Relaxed structures: Nb2CN

In Nb2CN, every Nb atom was replaced by Ti, Zr or Hf. Each began in the structure of Nb2CN, and the atoms and the lattice relaxed within its symmetry.

Nb2CN (Pmmn), relaxed in r2SCAN (our DFT code):
{"group": "Pmmn", "origin": 2, "cell": {"a": 3.152, "b": 4.426, "c": 6.337}, "sites": [["C", "2a", 0.25, 0.25, 0.8738], ["N", "2a", 0.25, 0.25, 0.3749], ["Nb", "2b", 0.25, 0.75, 0.3629], ["Nb", "2b", 0.25, 0.75, 0.8879]]}

Nb2CN (Pmmn), relaxed in LDA (VASP):
{"group": "Pmmn", "origin": 2, "cell": {"a": 3.114, "b": 4.376, "c": 6.24}, "sites": [["C", "2a", 0.25, 0.25, 0.8746], ["N", "2a", 0.25, 0.25, 0.3743], ["Nb", "2b", 0.25, 0.75, 0.368], ["Nb", "2b", 0.25, 0.75, 0.8825]]}

Nb2CN (Pmmn), relaxed in r2SCAN+SOC (our DFT code):
{"group": "Pmmn", "origin": 2, "cell": {"a": 3.151, "b": 4.426, "c": 6.337}, "sites": [["C", "2a", 0.25, 0.25, 0.8737], ["N", "2a", 0.25, 0.25, 0.375], ["Nb", "2b", 0.25, 0.75, 0.3628], ["Nb", "2b", 0.25, 0.75, 0.8879]]}

Ti2CN (Pmmn), relaxed in LDA (VASP):
{"group": "Pmmn", "origin": 2, "cell": {"a": 2.982, "b": 4.215, "c": 5.981}, "sites": [["C", "2a", 0.25, 0.25, 0.8731], ["N", "2a", 0.25, 0.25, 0.3773], ["Ti", "2b", 0.25, 0.75, 0.3723], ["Ti", "2b", 0.25, 0.75, 0.8753]]}

Ti2CN (Pmmn), relaxed in r2SCAN+SOC (our DFT code):
{"group": "Pmmn", "origin": 2, "cell": {"a": 3.023, "b": 4.272, "c": 6.066}, "sites": [["C", "2a", 0.25, 0.25, 0.8725], ["N", "2a", 0.25, 0.25, 0.3779], ["Ti", "2b", 0.25, 0.75, 0.3705], ["Ti", "2b", 0.25, 0.75, 0.8766]]}

Zr2CN (Pmmn), relaxed in r2SCAN (our DFT code):
{"group": "Pmmn", "origin": 2, "cell": {"a": 3.29, "b": 4.639, "c": 6.592}, "sites": [["C", "2a", 0.25, 0.25, 0.8708], ["N", "2a", 0.25, 0.25, 0.3789], ["Zr", "2b", 0.25, 0.75, 0.3706], ["Zr", "2b", 0.25, 0.75, 0.8776]]}

Zr2CN (Pmmn), relaxed in LDA (VASP):
{"group": "Pmmn", "origin": 2, "cell": {"a": 3.249, "b": 4.583, "c": 6.505}, "sites": [["C", "2a", 0.25, 0.25, 0.8715], ["N", "2a", 0.25, 0.25, 0.378], ["Zr", "2b", 0.25, 0.75, 0.3723], ["Zr", "2b", 0.25, 0.75, 0.8764]]}

Zr2CN (Pmmn), relaxed in r2SCAN+SOC (our DFT code):
{"group": "Pmmn", "origin": 2, "cell": {"a": 3.29, "b": 4.639, "c": 6.593}, "sites": [["C", "2a", 0.25, 0.25, 0.8708], ["N", "2a", 0.25, 0.25, 0.3789], ["Zr", "2b", 0.25, 0.75, 0.3706], ["Zr", "2b", 0.25, 0.75, 0.8776]]}

Hf2CN (Pmmn), relaxed in r2SCAN (our DFT code):
{"group": "Pmmn", "origin": 2, "cell": {"a": 3.246, "b": 4.571, "c": 6.502}, "sites": [["C", "2a", 0.25, 0.25, 0.8707], ["Hf", "2b", 0.25, 0.75, 0.3692], ["Hf", "2b", 0.25, 0.75, 0.8792], ["N", "2a", 0.25, 0.25, 0.3794]]}

Hf2CN (Pmmn), relaxed in LDA (VASP):
{"group": "Pmmn", "origin": 2, "cell": {"a": 3.204, "b": 4.513, "c": 6.408}, "sites": [["C", "2a", 0.25, 0.25, 0.8714], ["Hf", "2b", 0.25, 0.75, 0.3712], ["Hf", "2b", 0.25, 0.75, 0.8776], ["N", "2a", 0.25, 0.25, 0.3784]]}

Hf2CN (Pmmn), relaxed in r2SCAN+SOC (our DFT code):
{"group": "Pmmn", "origin": 2, "cell": {"a": 3.243, "b": 4.567, "c": 6.497}, "sites": [["C", "2a", 0.25, 0.25, 0.8707], ["Hf", "2b", 0.25, 0.75, 0.3692], ["Hf", "2b", 0.25, 0.75, 0.8792], ["N", "2a", 0.25, 0.25, 0.3794]]}

Zr2CN (Pmmn), held on the lattice of Nb2CN, relaxed in r2SCAN (our DFT code):
{"group": "Pmmn", "origin": 2, "cell": {"a": 3.151, "b": 4.426, "c": 6.337}, "sites": [["C", "2a", 0.25, 0.25, 0.8714], ["N", "2a", 0.25, 0.25, 0.3782], ["Zr", "2b", 0.25, 0.75, 0.3724], ["Zr", "2b", 0.25, 0.75, 0.8763]]}

Zr2CN (Pmmn), held on the lattice of Nb2CN, relaxed in PBEsol (our DFT code):
{"group": "Pmmn", "origin": 2, "cell": {"a": 3.129, "b": 4.397, "c": 6.277}, "sites": [["C", "2a", 0.25, 0.25, 0.8721], ["N", "2a", 0.25, 0.25, 0.3775], ["Zr", "2b", 0.25, 0.75, 0.3735], ["Zr", "2b", 0.25, 0.75, 0.8755]]}

Zr2CN (Pmmn), held on the lattice of Nb2CN, relaxed in LDA (VASP):
{"group": "Pmmn", "origin": 2, "cell": {"a": 3.114, "b": 4.375, "c": 6.24}, "sites": [["C", "2a", 0.25, 0.25, 0.8722], ["N", "2a", 0.25, 0.25, 0.3773], ["Zr", "2b", 0.25, 0.75, 0.3739], ["Zr", "2b", 0.25, 0.75, 0.8752]]}

Zr2CN (Pmmn), held on the lattice of Nb2CN, relaxed in r2SCAN+SOC (our DFT code):
{"group": "Pmmn", "origin": 2, "cell": {"a": 3.151, "b": 4.426, "c": 6.336}, "sites": [["C", "2a", 0.25, 0.25, 0.8714], ["N", "2a", 0.25, 0.25, 0.3782], ["Zr", "2b", 0.25, 0.75, 0.3724], ["Zr", "2b", 0.25, 0.75, 0.8763]]}
